Relaxed structures: Zr2Si2TeSe

Biaxial strain was applied to Zr2Si2TeSe in the (110) plane. Positive strain is tensile. The atoms and the rest of the lattice relaxed, so that the only stress is the imposed one.

Zr2Si2TeSe (P4mm), relaxed in mBEEF (VASP) (doubtful: it relaxed to a cell whose proportions differ from the given one's by over 8%):
{"group": "P4mm", "cell": {"a": 3.593, "c": 10.61}, "sites": [["Se", "1b", 0.5, 0.5, 0.9267], ["Si", "2c", 0, 0.5, 0.2337], ["Te", "1a", 0, 0, 0.5688], ["Zr", "1a", 0, 0, 0.0311], ["Zr", "1b", 0.5, 0.5, 0.4344]]}

Zr2Si2TeSe (P4mm), -2% biaxial strain in the (110) plane, relaxed in r2SCAN (our DFT code):
{"group": "Cmm2", "cell": {"a": 5.032, "b": 5.166, "c": 9.322}, "sites": [["Se", "2b", 0, 0.5, 0.8902], ["Si", "4c", 0.25, 0.25, 0.2329], ["Te", "2a", 0, 0, 0.6109], ["Zr", "2a", 0, 0, 0.0011], ["Zr", "2b", 0, 0.5, 0.4607]]}

Zr2Si2TeSe (P4mm), -2% biaxial strain in the (110) plane, relaxed in PBEsol (our DFT code):
{"group": "Cmm2", "cell": {"a": 5.012, "b": 5.15, "c": 8.8}, "sites": [["Se", "2b", 0, 0.5, 0.878], ["Si", "4c", 0.25, 0.25, 0.2332], ["Te", "2a", 0, 0, 0.6216], ["Zr", "2a", 0, 0, 0.9907], ["Zr", "2b", 0, 0.5, 0.4719]]}

Zr2Si2TeSe (P4mm), -2% biaxial strain in the (110) plane, relaxed in mBEEF (VASP) (doubtful: it relaxed to a cell whose proportions differ from the given one's by over 8%):
{"group": "Cmm2", "cell": {"a": 4.98, "b": 5.107, "c": 10.398}, "sites": [["Se", "2b", 0, 0.5, 0.9189], ["Si", "4c", 0.25, 0.25, 0.2336], ["Te", "2a", 0, 0, 0.5773], ["Zr", "2a", 0, 0, 0.0266], ["Zr", "2b", 0, 0.5, 0.4388]]}

Zr2Si2TeSe (P4mm), -2% biaxial strain in the (110) plane, relaxed in HSE06 (our DFT code):
{"group": "Cmm2", "cell": {"a": 5.022, "b": 5.155, "c": 9.099}, "sites": [["Se", "2b", 0, 0.5, 0.8855], ["Si", "4c", 0.25, 0.25, 0.2329], ["Te", "2a", 0, 0, 0.6155], ["Zr", "2a", 0, 0, 0.9966], ["Zr", "2b", 0, 0.5, 0.4652]]}

Zr2Si2TeSe (P4mm), -1% biaxial strain in the (110) plane, relaxed in r2SCAN (our DFT code):
{"group": "Cmm2", "cell": {"a": 5.084, "b": 5.151, "c": 9.417}, "sites": [["Se", "2b", 0, 0.5, 0.8929], ["Si", "4c", 0.25, 0.25, 0.2329], ["Te", "2a", 0, 0, 0.6078], ["Zr", "2a", 0, 0, 0.0032], ["Zr", "2b", 0, 0.5, 0.4589]]}

Zr2Si2TeSe (P4mm), -1% biaxial strain in the (110) plane, relaxed in PBEsol (our DFT code):
{"group": "Cmm2", "cell": {"a": 5.064, "b": 5.132, "c": 8.89}, "sites": [["Se", "2b", 0, 0.5, 0.8806], ["Si", "4c", 0.25, 0.25, 0.2331], ["Te", "2a", 0, 0, 0.6197], ["Zr", "2a", 0, 0, 0.9921], ["Zr", "2b", 0, 0.5, 0.4701]]}

Zr2Si2TeSe (P4mm), -1% biaxial strain in the (110) plane, relaxed in mBEEF (VASP) (doubtful: it relaxed to a cell whose proportions differ from the given one's by over 8%):
{"group": "Cmm2", "cell": {"a": 5.031, "b": 5.095, "c": 10.504}, "sites": [["Se", "2b", 0, 0.5, 0.9228], ["Si", "4c", 0.25, 0.25, 0.2337], ["Te", "2a", 0, 0, 0.5729], ["Zr", "2a", 0, 0, 0.0289], ["Zr", "2b", 0, 0.5, 0.4366]]}

Zr2Si2TeSe (P4mm), -1% biaxial strain in the (110) plane, relaxed in HSE06 (our DFT code):
{"group": "Cmm2", "cell": {"a": 5.073, "b": 5.14, "c": 9.192}, "sites": [["Se", "2b", 0, 0.5, 0.8882], ["Si", "4c", 0.25, 0.25, 0.2329], ["Te", "2a", 0, 0, 0.6127], ["Zr", "2a", 0, 0, 0.9985], ["Zr", "2b", 0, 0.5, 0.4633]]}

Zr2Si2TeSe (P4mm), +1% biaxial strain in the (110) plane, relaxed in r2SCAN (our DFT code):
{"group": "Cmm2", "cell": {"a": 5.12, "b": 5.187, "c": 9.607}, "sites": [["Se", "2b", 0, 0.5, 0.1014], ["Si", "4c", 0.25, 0.25, 0.7669], ["Te", "2a", 0, 0, 0.3988], ["Zr", "2a", 0, 0, 0.9923], ["Zr", "2b", 0, 0.5, 0.5452]]}

Zr2Si2TeSe (P4mm), +1% biaxial strain in the (110) plane, relaxed in PBEsol (our DFT code):
{"group": "Cmm2", "cell": {"a": 5.099, "b": 5.166, "c": 9.069}, "sites": [["Se", "2b", 0, 0.5, 0.1146], ["Si", "4c", 0.25, 0.25, 0.767], ["Te", "2a", 0, 0, 0.3845], ["Zr", "2a", 0, 0, 0.0045], ["Zr", "2b", 0, 0.5, 0.5337]]}

Zr2Si2TeSe (P4mm), +1% biaxial strain in the (110) plane, relaxed in mBEEF (VASP) (doubtful: it relaxed to a cell whose proportions differ from the given one's by over 8%):
{"group": "Cmm2", "cell": {"a": 5.069, "b": 5.133, "c": 10.717}, "sites": [["Se", "2b", 0, 0.5, 0.0695], ["Si", "4c", 0.25, 0.25, 0.7662], ["Te", "2a", 0, 0, 0.4352], ["Zr", "2a", 0, 0, 0.9665], ["Zr", "2b", 0, 0.5, 0.5677]]}

Zr2Si2TeSe (P4mm), +1% biaxial strain in the (110) plane, relaxed in HSE06 (our DFT code):
{"group": "Cmm2", "cell": {"a": 5.109, "b": 5.175, "c": 9.378}, "sites": [["Se", "2b", 0, 0.5, 0.1061], ["Si", "4c", 0.25, 0.25, 0.767], ["Te", "2a", 0, 0, 0.3935], ["Zr", "2a", 0, 0, 0.997], ["Zr", "2b", 0, 0.5, 0.5408]]}

Zr2Si2TeSe (P4mm), +2% biaxial strain in the (110) plane, relaxed in r2SCAN (our DFT code):
{"group": "Cmm2", "cell": {"a": 5.105, "b": 5.238, "c": 9.703}, "sites": [["Se", "2b", 0, 0.5, 0.0983], ["Si", "4c", 0.25, 0.25, 0.7668], ["Te", "2a", 0, 0, 0.4023], ["Zr", "2a", 0, 0, 0.9898], ["Zr", "2b", 0, 0.5, 0.5473]]}

Zr2Si2TeSe (P4mm), +2% biaxial strain in the (110) plane, relaxed in PBEsol (our DFT code):
{"group": "Cmm2", "cell": {"a": 5.084, "b": 5.217, "c": 9.159}, "sites": [["Se", "2b", 0, 0.5, 0.112], ["Si", "4c", 0.25, 0.25, 0.7671], ["Te", "2a", 0, 0, 0.387], ["Zr", "2a", 0, 0, 0.0025], ["Zr", "2b", 0, 0.5, 0.5357]]}

Zr2Si2TeSe (P4mm), +2% biaxial strain in the (110) plane, relaxed in mBEEF (VASP) (doubtful: it relaxed to a cell whose proportions differ from the given one's by over 8%):
{"group": "Cmm2", "cell": {"a": 5.057, "b": 5.183, "c": 10.823}, "sites": [["Se", "2b", 0, 0.5, 0.0658], ["Si", "4c", 0.25, 0.25, 0.7662], ["Te", "2a", 0, 0, 0.4392], ["Zr", "2a", 0, 0, 0.9642], ["Zr", "2b", 0, 0.5, 0.5699]]}

Zr2Si2TeSe (P4mm), +2% biaxial strain in the (110) plane, relaxed in HSE06 (our DFT code):
{"group": "Cmm2", "cell": {"a": 5.095, "b": 5.227, "c": 9.471}, "sites": [["Se", "2b", 0, 0.5, 0.1031], ["Si", "4c", 0.25, 0.25, 0.7669], ["Te", "2a", 0, 0, 0.3969], ["Zr", "2a", 0, 0, 0.9946], ["Zr", "2b", 0, 0.5, 0.543]]}

Zr2Si2TeSe (P4mm), +2% biaxial strain in the (110) plane, other dimensions held, relaxed in r2SCAN (our DFT code):
{"group": "Cmm2", "cell": {"a": 5.135, "b": 5.238, "c": 9.703}, "sites": [["Se", "2b", 0, 0.5, 0.0976], ["Si", "4c", 0.25, 0.25, 0.7668], ["Te", "2a", 0, 0, 0.4031], ["Zr", "2a", 0, 0, 0.9896], ["Zr", "2b", 0, 0.5, 0.5474]]}

Zr2Si2TeSe (P4mm), +2% biaxial strain in the (110) plane, other dimensions held, relaxed in PBEsol (our DFT code):
{"group": "Cmm2", "cell": {"a": 5.115, "b": 5.217, "c": 9.159}, "sites": [["Se", "2b", 0, 0.5, 0.1115], ["Si", "4c", 0.25, 0.25, 0.767], ["Te", "2a", 0, 0, 0.3876], ["Zr", "2a", 0, 0, 0.0025], ["Zr", "2b", 0, 0.5, 0.5357]]}

Zr2Si2TeSe (P4mm), +2% biaxial strain in the (110) plane, other dimensions held, relaxed in mBEEF (VASP) (doubtful: it relaxed to a cell whose proportions differ from the given one's by over 8%):
{"group": "Cmm2", "cell": {"a": 5.082, "b": 5.183, "c": 10.823}, "sites": [["Se", "2b", 0, 0.5, 0.0652], ["Si", "4c", 0.25, 0.25, 0.7661], ["Te", "2a", 0, 0, 0.4399], ["Zr", "2a", 0, 0, 0.964], ["Zr", "2b", 0, 0.5, 0.57]]}

Zr2Si2TeSe (P4mm), +2% biaxial strain in the (110) plane, other dimensions held, relaxed in HSE06 (our DFT code):
{"group": "Cmm2", "cell": {"a": 5.124, "b": 5.227, "c": 9.471}, "sites": [["Se", "2b", 0, 0.5, 0.1025], ["Si", "4c", 0.25, 0.25, 0.7669], ["Te", "2a", 0, 0, 0.3975], ["Zr", "2a", 0, 0, 0.9945], ["Zr", "2b", 0, 0.5, 0.5431]]}
